Relaxed structures: Sr2AgP

In Sr2AgP, every P atom was replaced by As or Sb. Each began in the structure of Sr2AgP, and the atoms and the lattice relaxed within its symmetry.

Sr2AgP (R-3m), relaxed in r2SCAN (VASP):
{"group": "R-3m", "cell": {"a": 4.512, "c": 22.495}, "sites": [["Ag", "3a", 0, 0, 0], ["P", "3b", 0, 0, 0.5], ["Sr", "6c", 0, 0, 0.2348]]}

Sr2AgP (R-3m), relaxed in PBEsol (VASP):
{"group": "R-3m", "cell": {"a": 4.456, "c": 22.103}, "sites": [["Ag", "3a", 0, 0, 0], ["P", "3b", 0, 0, 0.5], ["Sr", "6c", 0, 0, 0.2358]]}

Sr2AgP (R-3m), relaxed in PBEsol+D3(BJ) (GPAW):
{"group": "R-3m", "cell": {"a": 4.412, "c": 21.328}, "sites": [["Ag", "3a", 0, 0, 0], ["P", "3b", 0, 0, 0.5], ["Sr", "6c", 0, 0, 0.2375]]}

Sr2AgP (R-3m), relaxed in TM (VASP):
{"group": "R-3m", "cell": {"a": 4.479, "c": 22.093}, "sites": [["Ag", "3a", 0, 0, 0], ["P", "3b", 0, 0, 0.5], ["Sr", "6c", 0, 0, 0.2359]]}

Sr2AgP (R-3m), relaxed in LAK (VASP):
{"group": "R-3m", "cell": {"a": 4.541, "c": 23.195}, "sites": [["Ag", "3a", 0, 0, 0], ["P", "3b", 0, 0, 0.5], ["Sr", "6c", 0, 0, 0.2327]]}

Sr2AgAs (R-3m), relaxed in r2SCAN (VASP):
{"group": "R-3m", "cell": {"a": 4.62, "c": 22.216}, "sites": [["Ag", "3a", 0, 0, 0], ["As", "3b", 0, 0, 0.5], ["Sr", "6c", 0, 0, 0.2369]]}

Sr2AgAs (R-3m), relaxed in PBEsol (VASP):
{"group": "R-3m", "cell": {"a": 4.58, "c": 21.616}, "sites": [["Ag", "3a", 0, 0, 0], ["As", "3b", 0, 0, 0.5], ["Sr", "6c", 0, 0, 0.2383]]}

Sr2AgAs (R-3m), relaxed in PBEsol+D3(BJ) (GPAW):
{"group": "R-3m", "cell": {"a": 4.566, "c": 20.391}, "sites": [["Ag", "3a", 0, 0, 0], ["As", "3b", 0, 0, 0.5], ["Sr", "6c", 0, 0, 0.2407]]}

Sr2AgAs (R-3m), relaxed in TM (VASP):
{"group": "R-3m", "cell": {"a": 4.604, "c": 21.592}, "sites": [["Ag", "3a", 0, 0, 0], ["As", "3b", 0, 0, 0.5], ["Sr", "6c", 0, 0, 0.2384]]}

Sr2AgAs (R-3m), relaxed in LAK (VASP):
{"group": "R-3m", "cell": {"a": 4.661, "c": 23.002}, "sites": [["Ag", "3a", 0, 0, 0], ["As", "3b", 0, 0, 0.5], ["Sr", "6c", 0, 0, 0.2348]]}

Sr2AgSb (R-3m), relaxed in r2SCAN (VASP):
{"group": "R-3m", "cell": {"a": 5.615, "c": 13.761}, "sites": [["Ag", "3a", 0, 0, 0], ["Sb", "3b", 0, 0, 0.5], ["Sr", "6c", 0, 0, 0.2499]]}

Sr2AgSb (started in R-3m), relaxed in PBEsol (VASP):
{"group": "Fm-3m", "cell": {"a": 7.824}, "sites": [["Ag", "4a", 0, 0, 0], ["Sb", "4b", 0, 0, 0.5], ["Sr", "8c", 0.25, 0.25, 0.25]]}

Sr2AgSb (R-3m), relaxed in PBEsol+D3(BJ) (GPAW):
{"group": "R-3m", "cell": {"a": 5.424, "c": 13.278}, "sites": [["Ag", "3a", 0, 0, 0], ["Sb", "3b", 0, 0, 0.5], ["Sr", "6c", 0, 0, 0.2499]]}

Sr2AgSb (R-3m), relaxed in TM (VASP):
{"group": "R-3m", "cell": {"a": 5.551, "c": 13.595}, "sites": [["Ag", "3a", 0, 0, 0], ["Sb", "3b", 0, 0, 0.5], ["Sr", "6c", 0, 0, 0.2496]]}

Sr2AgSb (started in R-3m), relaxed in LAK (VASP):
{"group": "Fm-3m", "cell": {"a": 8.065}, "sites": [["Ag", "4a", 0, 0, 0], ["Sb", "4b", 0, 0, 0.5], ["Sr", "8c", 0.25, 0.25, 0.25]]}

Sr2AgAs (R-3m), held on the lattice of Sr2AgP, relaxed in r2SCAN (VASP):
{"group": "R-3m", "cell": {"a": 4.512, "c": 22.499}, "sites": [["Ag", "3a", 0, 0, 0], ["As", "3b", 0, 0, 0.5], ["Sr", "6c", 0, 0, 0.2373]]}

Sr2AgAs (R-3m), held on the lattice of Sr2AgP, relaxed in PBEsol (VASP):
{"group": "R-3m", "cell": {"a": 4.456, "c": 22.103}, "sites": [["Ag", "3a", 0, 0, 0], ["As", "3b", 0, 0, 0.5], ["Sr", "6c", 0, 0, 0.2384]]}

Sr2AgAs (R-3m), held on the lattice of Sr2AgP, relaxed in PBEsol+D3(BJ) (GPAW):
{"group": "R-3m", "cell": {"a": 4.411, "c": 21.33}, "sites": [["Ag", "3a", 0, 0, 0], ["As", "3b", 0, 0, 0.5], ["Sr", "6c", 0, 0, 0.2402]]}

Sr2AgAs (R-3m), held on the lattice of Sr2AgP, relaxed in TM (VASP):
{"group": "R-3m", "cell": {"a": 4.479, "c": 22.098}, "sites": [["Ag", "3a", 0, 0, 0], ["As", "3b", 0, 0, 0.5], ["Sr", "6c", 0, 0, 0.2385]]}

Sr2AgAs (R-3m), held on the lattice of Sr2AgP, relaxed in LAK (VASP):
{"group": "R-3m", "cell": {"a": 4.542, "c": 23.193}, "sites": [["Ag", "3a", 0, 0, 0], ["As", "3b", 0, 0, 0.5], ["Sr", "6c", 0, 0, 0.2355]]}
